Relaxed structures: Mn2Fe4Co3Ni3

In Mn2Fe4Co3Ni3, one Ni atom in 12 (site 2 of 3) was replaced by Zn or Ge. All runs used one cell of 48 atoms, in which the atoms and the lattice relaxed.

Mn2Fe4Co3Ni3 (Pm), spin-polarized, relaxed in PBEsol (doubtful):
{"group": "Pm", "cell": {"a": 4.917, "b": 2.453, "c": 10.732, "beta": 103.22}, "sites": [["Co", "1b", 0.1689, 0.5, 0.8404], ["Co", "1b", 0.6719, 0.5, 0.8391], ["Co", "1b", 0.8339, 0.5, 0.1615], ["Fe", "1a", 0.1636, 0, 0.3311], ["Fe", "1a", 0.3345, 0, 0.6697], ["Fe", "1a", 0.5023, 0, 0.999], ["Fe", "1a", 0.8352, 0, 0.6699], ["Mn", "1a", 0.6673, 0, 0.33], ["Mn", "1a", 0.9918, 0, 0.9968], ["Ni", "1b", 0.0002, 0.5, 0.5003], ["Ni", "1b", 0.3308, 0.5, 0.1626], ["Ni", "1b", 0.4999, 0.5, 0.4995]]}

Zn substituting for Ni (site 2 of 3) in Mn2Fe4Co3Ni3 (Pm), 1 in 12, spin-polarized, relaxed in PBEsol (doubtful):
48
Lattice="-4.9276 4.9286 -0.0031 -4.9276 -4.9286 -0.0031 2.4706 0 10.4793" pbc="T T T"
Zn -3.707 -3.696 1.71
Co -6.149 -1.241 1.704
Ni -3.699 -1.213 1.702
Co -1.222 -1.223 1.707
Co -6.106 1.232 1.702
Ni -3.683 1.232 1.705
Co -1.288 1.232 1.732
Ni -3.699 3.678 1.702
Fe -4.976 -2.447 3.493
Mn -2.427 -2.391 3.489
Mn -7.355 -0.074 3.485
Mn -2.454 -0.064 3.466
Fe -4.888 0.002 3.474
Fe -0.049 -0.018 3.496
Fe -4.888 2.462 3.474
Mn -2.454 2.528 3.466
Ni -3.693 -3.696 5.212
Ni -6.142 1.232 5.231
Ni -3.676 1.232 5.238
Ni -1.246 1.232 5.237
Ni -6.151 -1.234 5.266
Ni -3.696 -1.228 5.258
Ni -1.224 -1.23 5.269
Ni -3.696 3.692 5.258
Fe -4.924 -2.471 7.016
Fe -2.457 -2.477 7.031
Fe -7.384 0.013 7.028
Fe -4.926 0.008 7.024
Fe -2.457 0.003 7.025
Fe 0.003 0.007 7.019
Fe -4.926 2.456 7.024
Fe -2.457 2.461 7.025
Co -3.707 -3.696 8.765
Co -6.154 -1.247 8.766
Co -3.69 -1.223 8.751
Co -1.226 -1.217 8.769
Co -6.147 1.232 8.806
Co -3.656 1.232 8.787
Co -1.242 1.232 8.8
Co -3.69 3.687 8.751
Fe -4.915 -2.471 10.435
Mn -2.519 -2.405 10.404
Mn -2.479 -0.052 10.434
Fe -4.884 -0.026 10.429
Fe 0.012 0.007 10.438
Fe -4.884 2.49 10.429
Mn -2.479 2.516 10.434
Mn -2.519 4.869 10.404

Ge substituting for Ni (site 2 of 3) in Mn2Fe4Co3Ni3 (Pm), 1 in 12, spin-polarized, relaxed in PBEsol (doubtful):
48
Lattice="-4.9115 4.9115 -0.0013 -4.9115 -4.9115 -0.0013 2.4585 0 10.4919" pbc="T T T"
Ge -3.689 -3.684 1.702
Co -6.137 -1.226 1.713
Ni -3.685 -1.203 1.721
Co -1.225 -1.23 1.714
Co -6.103 1.228 1.693
Ni -3.693 1.228 1.7
Co -1.255 1.228 1.714
Ni -3.685 3.658 1.721
Fe -4.943 -2.442 3.498
Mn -2.428 -2.423 3.494
Mn -7.339 -0.033 3.493
Fe -4.906 0.004 3.482
Mn -2.448 0.028 3.468
Fe -0.031 -0.014 3.499
Mn -2.448 2.428 3.468
Fe -4.906 2.452 3.482
Ni -3.681 -3.684 5.249
Ni -3.679 -1.22 5.248
Ni -3.677 1.228 5.247
Ni -3.679 3.676 5.248
Ni -6.135 -1.234 5.259
Ni -1.223 -1.222 5.26
Ni -6.131 1.228 5.254
Ni -1.232 1.228 5.254
Fe -4.909 -2.459 7.025
Fe -2.451 -2.46 7.037
Fe -7.362 0.004 7.036
Fe -4.912 0.004 7.027
Fe -2.452 0.003 7.025
Fe 0.003 0.003 7.027
Fe -4.912 2.452 7.027
Fe -2.452 2.453 7.025
Co -3.689 -3.684 8.791
Co -6.132 -1.241 8.786
Co -3.677 -1.218 8.773
Co -1.221 -1.215 8.787
Co -6.132 1.228 8.807
Co -3.656 1.228 8.804
Co -1.241 1.228 8.821
Co -3.677 3.674 8.773
Mn -2.5 -2.395 10.42
Fe -4.872 -0.027 10.439
Fe -4.872 2.482 10.439
Mn -2.5 4.851 10.42
Fe -4.903 -2.457 10.469
Mn -2.479 -0.049 10.451
Fe 0.009 0.001 10.47
Mn -2.479 2.505 10.451
